Zn9AlGa2 (P-1)

Zn9AlGa2 was derived from Zn3Al (C2/m) by replacing 66.7% of the Al by Ga in an ordered pattern.

We optimised the atoms and lattice with plane-wave PBEsol, keeping the symmetry. For comparison we relaxed it with the hybrid HSE06 and the machine-learned potential PET-OMat-S.

Computing times, on virtual CPUs of a shared AMD EPYC server
Method | k-points | One run
PBEsol | 7×6×6 | 2.1 min on 1 CPU
r2SCAN | 7×6×6 | 2.2 min on 1 CPU
HSE06 | 7×6×6 | 1.8 min on 8 CPUs
PET-OMat-S | n/a | under 1 s on 1 CPU
One run is the wall time to compute the 12-atom cell from scratch, at fixed geometry with those k-points, plus any analysis of its bands, orbitals and charges, which differs between methods.

PBEsol: This metal's shear constants change too much with the k-mesh or smearing to give. HSE06 tends to make a metal's bands too wide and its moments too large, so a GGA is often nearer to measurement. The density of states is a broadened average over interpolated bands, and can be 20% or more from the value at the Fermi level itself.

data_Zn9AlGa2
_symmetry_space_group_name_H-M 'P-1'
_symmetry_Int_Tables_number 2
_cell_length_a 5.443
_cell_length_b 6.194
_cell_length_c 6.212
_cell_angle_alpha 75.14
_cell_angle_beta 64.66
_cell_angle_gamma 73.52
loop_
_atom_site_label
_atom_site_fract_x
_atom_site_fract_y
_atom_site_fract_z
Ga1 0.6719 0.1687 0.3282
Al1 0 0.5 0
Zn1 0.172 0.1671 0.3275
Zn2 0.5 0.5 0
Zn3 0.0796 0.8266 0.1785
Zn4 0.4216 0.1681 0.8363
Zn5 0.2454 0.497 0.5031

At 0 K, PET-OMat-S finds no imaginary vibration at the zone centre. In PBEsol it is unstable against its elements.

Property | PBEsol | HSE06 | PET-OMat-S
Formation energy (eV/atom) | 0.030 | 0.035 | 0.020
Volume per atom (Å³) | 14.94 | 15.88 | 16.14
Bulk modulus (GPa) | n/a | n/a | 47
Density of states within 0.4 eV of E_F (states/eV per atom) | 0.28 | 0.25 | n/a

It has no band gap in PBEsol. It has none in HSE06 either.